Relaxed structures: SbSBr

Biaxial strain was applied to SbSBr in the (010) plane. Positive strain is tensile. The atoms and the rest of the lattice relaxed, so that the only stress is the imposed one.

SbSBr (Pnma), -2% biaxial strain in the (010) plane, relaxed in PBE+D3(BJ) (VASP):
{"group": "Pnma", "cell": {"a": 8.017, "b": 3.971, "c": 9.53}, "sites": [["Br", "4c", 0.0086, 0.25, 0.327], ["S", "4c", 0.1655, 0.75, 0.0513], ["Sb", "4c", 0.1325, 0.25, 0.8678]]}

SbSBr (Pnma), -1% biaxial strain in the (010) plane, relaxed in PBE+D3(BJ) (VASP):
{"group": "Pnma", "cell": {"a": 8.099, "b": 3.949, "c": 9.627}, "sites": [["Br", "4c", 0.0115, 0.25, 0.3262], ["S", "4c", 0.1652, 0.75, 0.05], ["Sb", "4c", 0.129, 0.25, 0.8672]]}

SbSBr (Pnma), +1% biaxial strain in the (010) plane, relaxed in PBE+D3(BJ) (VASP):
{"group": "Pnma", "cell": {"a": 8.262, "b": 3.914, "c": 9.822}, "sites": [["Br", "4c", 0.0167, 0.25, 0.3238], ["S", "4c", 0.1643, 0.75, 0.0475], ["Sb", "4c", 0.1224, 0.25, 0.8667]]}

SbSBr (Pnma), +2% biaxial strain in the (010) plane, relaxed in PBE+D3(BJ) (VASP):
{"group": "Pnma", "cell": {"a": 8.344, "b": 3.901, "c": 9.919}, "sites": [["Br", "4c", 0.0195, 0.25, 0.3222], ["S", "4c", 0.1637, 0.75, 0.0461], ["Sb", "4c", 0.119, 0.25, 0.8664]]}

SbSBr (Pnma), +2% biaxial strain in the (010) plane, other dimensions held, relaxed in PBE+D3(BJ) (VASP):
{"group": "Pnma", "cell": {"a": 8.344, "b": 3.93, "c": 9.919}, "sites": [["Br", "4c", 0.0188, 0.25, 0.3213], ["S", "4c", 0.1637, 0.75, 0.0455], ["Sb", "4c", 0.1186, 0.25, 0.8667]]}
